Relaxed structures: Sn2Si6C7Ge

One point defect at a time was put into Sn2Si6C7Ge: C vacancy (site 6 of 7); Sn vacancy (site 1 of 2). The perfect cell has 48 atoms. Its lattice was held, and the atoms relaxed.

Sn2Si6C7Ge (started in R3m), relaxed in LDA (CP2K):
{"group": "Cm", "cell": {"a": 5.596, "b": 3.231, "c": 21.898, "beta": 94.89}, "sites": [["C", "2a", 0.0477, 0.5, 0.6435], ["C", "2a", 0.0944, 0, 0.2832], ["C", "2a", 0.2152, 0.5, 0.1453], ["C", "2a", 0.3432, 0.5, 0.5302], ["C", "2a", 0.3446, 0, 0.0331], ["C", "2a", 0.4727, 0, 0.4186], ["C", "2a", 0.4733, 0.5, 0.9195], ["Ge", "2a", 0.2619, 0, 0.7858], ["Si", "2a", 0.0007, 0.5, 0.5026], ["Si", "2a", 0.0026, 0, 0.0072], ["Si", "2a", 0.0763, 0.5, 0.729], ["Si", "2a", 0.2983, 0, 0.8943], ["Si", "2a", 0.3719, 0.5, 0.6162], ["Si", "2a", 0.3734, 0, 0.1197], ["Sn", "2a", 0.1266, 0, 0.38], ["Sn", "2a", 0.2483, 0.5, 0.2449]]}

A neutral C vacancy (site 6 of 7) in Sn2Si6C7Ge (R3m), 48-atom cell, relaxed in r2SCAN (our DFT code):
47
Lattice="4.9174 2.839 0 0 5.6781 0 0 -1.8927 22.0017" pbc="T T T"
Si 1.639 2.776 0.292
Si 4.864 2.871 0.282
Si 3.332 5.71 0.282
C 3.281 1.89 0.701
C 4.915 4.729 0.701
Si 1.639 4.718 2.13
Si 0 1.889 2.587
Si 3.279 1.889 2.587
C 1.639 0.961 3.071
C 3.293 3.774 3.072
C 4.902 6.613 3.072
Sn 1.639 0.931 5.272
Sn 0.013 3.792 5.273
Sn 3.265 3.792 5.273
C 1.639 2.83 6.176
C 4.911 2.842 6.175
C 3.285 5.681 6.175
Sn 1.639 2.838 8.317
Sn 4.917 2.84 8.316
Sn 3.279 5.679 8.316
C 0 1.893 9.22
C 3.278 1.893 9.22
C 1.639 4.732 9.218
Si 0 1.893 11.058
Si 3.278 1.893 11.058
Si 1.639 4.732 11.057
C 1.639 0.948 11.691
C 0.001 3.786 11.691
C 3.278 3.786 11.691
Si 1.639 0.947 13.58
Si 0 3.787 13.58
Si 3.278 3.787 13.58
C 3.28 1.893 14.208
C 1.639 4.735 14.208
C 4.915 4.732 14.208
Si 3.283 1.892 16.1
Si 1.639 4.738 16.1
Si 4.912 4.731 16.1
Ge 1.639 2.84 17.34
Ge 0.001 0.002 17.363
Ge 3.278 5.68 17.363
Si 0 0.003 19.81
Si 1.639 2.841 19.777
Si 3.278 5.681 19.81
C 1.639 0.973 20.309
C 0.021 3.776 20.304
C 3.258 3.776 20.304

A neutral C vacancy (site 6 of 7) in Sn2Si6C7Ge (R3m), 48-atom cell, relaxed in PBEsol (our DFT code):
47
Lattice="4.8911 2.8239 0 0 5.6477 0 0 -1.8826 22.0757" pbc="T T T"
Si 1.63 2.787 0.317
Si 4.858 2.848 0.3
Si 3.294 5.672 0.3
C 3.264 1.883 0.712
C 4.887 4.706 0.712
Si 1.63 4.687 2.21
Si 3.262 1.876 2.599
Si 4.89 4.7 2.599
C 1.63 0.934 3.083
C 3.262 3.757 3.089
C 4.889 6.581 3.089
Sn 1.63 0.924 5.285
Sn 0.011 3.768 5.289
Sn 3.25 3.768 5.289
C 1.63 2.813 6.195
C 4.886 2.823 6.195
C 3.266 5.647 6.195
Sn 1.63 2.821 8.333
Sn 4.89 2.823 8.333
Sn 3.261 5.647 8.333
C 0 1.881 9.241
C 3.261 1.881 9.241
C 1.63 4.705 9.239
Si 0 1.882 11.084
Si 3.261 1.882 11.084
Si 1.63 4.706 11.083
C 1.63 0.941 11.711
C 0.001 3.764 11.71
C 3.26 3.764 11.71
Si 1.63 0.942 13.603
Si 0 3.766 13.603
Si 3.261 3.766 13.603
C 3.263 1.882 14.222
C 1.63 4.709 14.221
C 4.889 4.706 14.222
Si 3.273 1.88 16.11
Si 1.63 4.721 16.109
Si 4.879 4.704 16.11
Ge 1.63 2.826 17.421
Ge 0.002 0.004 17.46
Ge 3.259 5.652 17.46
Si 0.001 0.01 19.928
Si 1.63 2.832 19.87
Si 3.26 5.657 19.928
C 1.63 0.978 20.408
C 0.022 3.761 20.397
C 3.239 3.761 20.397

A neutral C vacancy (site 6 of 7) in Sn2Si6C7Ge (R3m), 48-atom cell, relaxed in LDA (CP2K):
47
Lattice="4.8465 2.7982 0 0 5.5963 0 0 -1.8654 21.8182" pbc="T T T"
Si 1.616 2.753 0.303
Si 4.805 2.827 0.293
Si 3.272 5.625 0.293
C 3.233 1.867 0.726
C 4.844 4.665 0.726
Si 1.616 4.654 2.232
Si 3.232 1.862 2.594
Si 4.846 4.66 2.594
C 1.616 0.932 3.088
C 3.235 3.725 3.092
C 4.843 6.524 3.092
Sn 1.616 0.916 5.261
Sn 0.012 3.735 5.263
Sn 3.219 3.735 5.263
C 1.616 2.788 6.122
C 4.841 2.799 6.123
C 3.237 5.597 6.123
Sn 1.616 2.795 8.238
Sn 4.846 2.797 8.238
Sn 3.232 5.595 8.238
C 0 1.863 9.103
C 3.231 1.863 9.103
C 1.616 4.662 9.101
Si 0 1.864 10.937
Si 3.231 1.864 10.937
Si 1.616 4.662 10.936
C 1.616 0.931 11.56
C 0 3.729 11.56
C 3.231 3.729 11.56
Si 1.616 0.932 13.44
Si 0 3.73 13.44
Si 3.231 3.73 13.44
C 3.233 1.864 14.056
C 1.616 4.665 14.056
C 4.845 4.662 14.056
Si 3.237 1.864 15.931
Si 1.616 4.671 15.931
Si 4.841 4.663 15.931
Ge 0.001 0.003 17.227
Ge 1.616 2.8 17.203
Ge 3.23 5.599 17.227
Si 1.616 2.804 19.627
Si 0.001 0.007 19.657
Si 3.231 5.603 19.657
C 1.616 0.962 20.159
C 0.019 3.726 20.153
C 3.212 3.726 20.153

A neutral Sn vacancy (site 1 of 2) in Sn2Si6C7Ge (R3m), 48-atom cell, relaxed in r2SCAN (our DFT code):
47
Lattice="4.9174 2.839 0 0 5.6781 0 0 -1.8927 22.0017" pbc="T T T"
Si 0 -0.005 0.152
Si 1.635 2.841 0.152
Si 3.282 5.68 0.152
C 0 1.879 0.685
C 3.266 1.9 0.685
C 1.651 4.739 0.685
Si 0 1.945 2.647
Si 3.323 1.867 2.647
Si 1.594 4.706 2.647
C 0 3.785 3.025
C 1.639 0.946 3.155
C 3.278 3.785 3.155
Sn 1.639 0.946 5.354
Sn 3.278 3.785 5.354
C 0 -0.14 6.226
C 1.518 2.909 6.226
C 3.399 5.748 6.226
Sn 0 -0.011 8.347
Sn 1.63 2.844 8.347
Sn 3.288 5.684 8.347
C 0 1.892 9.257
C 3.277 1.893 9.257
C 1.64 4.732 9.257
Si 0 1.891 11.077
Si 3.277 1.894 11.077
Si 1.641 4.733 11.077
C 1.639 0.946 11.706
C 0 3.785 11.704
C 3.278 3.786 11.706
Si 1.639 0.946 13.572
Si 0 3.785 13.572
Si 3.278 3.786 13.572
C 0 1.893 14.197
C 3.278 1.893 14.195
C 1.639 4.732 14.195
Si 0 1.893 16.066
Si 3.278 1.893 16.064
Si 1.639 4.732 16.064
Ge 0 -0.002 17.297
Ge 1.64 2.84 17.297
Ge 3.277 5.679 17.297
Si 0 0 19.688
Si 1.639 2.839 19.688
Si 3.278 5.678 19.688
C 1.637 0.948 20.199
C 0 3.783 20.199
C 3.28 3.787 20.199

A neutral Sn vacancy (site 1 of 2) in Sn2Si6C7Ge (R3m), 48-atom cell, relaxed in PBEsol (our DFT code):
47
Lattice="4.8911 2.8239 0 0 5.6477 0 0 -1.8826 22.0757" pbc="T T T"
Si 0 -0.006 0.175
Si 1.625 2.827 0.175
Si 3.266 5.651 0.175
C 0 1.868 0.699
C 3.248 1.89 0.699
C 1.643 4.714 0.699
Si 0 1.93 2.671
Si 3.302 1.859 2.671
Si 1.589 4.683 2.671
C 0 3.765 3.048
C 1.63 0.941 3.175
C 3.261 3.765 3.175
Sn 1.63 0.941 5.382
Sn 3.261 3.765 5.382
C 0 -0.205 6.229
C 1.453 2.926 6.229
C 3.438 5.75 6.229
Sn 0 -0.012 8.355
Sn 1.62 2.83 8.355
Sn 3.271 5.654 8.355
C 0 1.88 9.277
C 3.259 1.884 9.277
C 1.633 4.708 9.277
Si 0 1.88 11.101
Si 3.258 1.884 11.101
Si 1.633 4.708 11.101
C 1.63 0.941 11.73
C 0 3.765 11.726
C 3.261 3.765 11.73
Si 1.63 0.941 13.6
Si 0 3.765 13.599
Si 3.261 3.765 13.6
C 0 1.883 14.222
C 3.261 1.882 14.219
C 1.63 4.706 14.219
Si 0 1.883 16.092
Si 3.261 1.882 16.088
Si 1.63 4.706 16.088
Ge 0 -0.002 17.38
Ge 1.633 2.825 17.38
Ge 3.258 5.649 17.38
Si 0 0 19.79
Si 1.63 2.824 19.79
Si 3.261 5.648 19.79
C 1.628 0.942 20.289
C 0 3.763 20.289
C 3.263 3.766 20.289

A neutral Sn vacancy (site 1 of 2) in Sn2Si6C7Ge (R3m), 48-atom cell, relaxed in LDA (CP2K):
47
Lattice="4.8465 2.7982 0 0 5.5963 0 0 -1.8654 21.8182" pbc="T T T"
Si 0 -0.004 0.17
Si 1.611 2.801 0.17
Si 3.235 5.599 0.17
C 0 1.852 0.699
C 3.219 1.873 0.699
C 1.628 4.671 0.699
Si 3.272 1.842 2.651
Si 0 1.913 2.651
Si 1.575 4.641 2.651
C 0 3.731 3.026
C 1.616 0.933 3.16
C 3.231 3.731 3.16
Sn 1.615 0.933 5.327
Sn 3.231 3.731 5.327
C 0 -0.117 6.184
C 1.514 2.857 6.184
C 3.332 5.655 6.184
Sn 0 -0.015 8.269
Sn 1.603 2.805 8.269
Sn 3.243 5.603 8.269
C 0 1.862 9.147
C 3.229 1.866 9.147
C 1.618 4.665 9.147
Si 0 1.863 10.959
Si 3.229 1.866 10.96
Si 1.617 4.664 10.96
C 1.615 0.932 11.584
C 0 3.73 11.582
C 3.231 3.73 11.584
Si 1.615 0.932 13.441
Si 0 3.73 13.441
Si 3.231 3.731 13.441
C 0 1.865 14.06
C 3.231 1.865 14.058
C 1.616 4.663 14.058
Si 0 1.865 15.916
Si 3.231 1.865 15.912
Si 1.615 4.663 15.912
Ge 0 -0.002 17.155
Ge 1.617 2.799 17.155
Ge 3.229 5.597 17.155
Si 0 0.001 19.535
Si 1.615 2.798 19.535
Si 3.231 5.596 19.535
C 1.613 0.934 20.044
C 0 3.729 20.044
C 3.233 3.732 20.044
